Computed properties of BaHfBi2 (R-3m)

BaHfBi2 was derived from BaHfAs2 (R-3m) by replacing As by Bi.

The geometry is from r2SCAN (our DFT code, 500 eV cutoff) under symmetry constraints. Values from the hybrid HSE06 (our DFT code), PBEsol (our DFT code) and the machine-learned potential PET-OMat-S follow a separate relaxation.

Computing times, on virtual CPUs of a shared AMD EPYC server
Method | k-points | One run
r2SCAN (our DFT code) | 10×10×10 | 71 s on 1 CPU
r2SCAN (VASP) | 10×10×10 | not given
PBEsol (our DFT code) | 10×10×10 | 62 s on 1 CPU
v2-sregTM (VASP) | 10×10×10 | not given
SCAN (VASP) | 10×10×10 | not given
HSE06 (our DFT code) | 8×8×8 | 31 s on 8 CPUs
PET-OMat-S | n/a | under 1 s on 1 CPU
One run is the wall time to compute the 4-atom cell from scratch, at fixed geometry with those k-points, plus any analysis of its bands, orbitals and charges, which differs between methods.

The Fermi velocity is from interpolated bands, which at times puts it 10 to 20% too low. HSE06 tends to make a metal's bands too wide and its moments too large, so a GGA is often nearer to measurement. The density of states is a broadened average over interpolated bands, and can be 20% or more from the value at the Fermi level itself.

The crystal is trigonal, R-3m (No. 166, hexagonal axes), with a = 4.457 Å, c = 23.897 Å. Its sites are Bi 6c (0, 0, 0.2339); Ba 3a (0, 0, 0); Hf 3b (0, 0, 1/2).

At 0 K, r2SCAN finds no imaginary vibration at the zone centre.

Property | r2SCAN | HSE06 | PBEsol | PET-OMat-S
Formation energy (eV/atom) | −0.673 | −0.660 | −0.530 | −0.448
Volume per atom (Å³) | 34.26 | 34.05 | 32.82 | 34.60
Bulk modulus (GPa) | n/a | 48 | 49 | 44
Density of states at E_F (states/eV per atom) | 0.18 | 0.15 | 0.25 | n/a
Shear modulus (GPa) | n/a | 26 | 24 | 24
Debye temperature from elasticity (K) | n/a | 176 | 167 | 167
Highest phonon at Γ (cm⁻¹) | 124 | 127 | 124 | 121
Mean Fermi velocity (10⁵ m/s) | 5.5 | 6.0 | 6.0 | n/a

It has no band gap in r2SCAN, and the states at the Fermi level are mainly Hf d and Bi p. It has none in HSE06 either.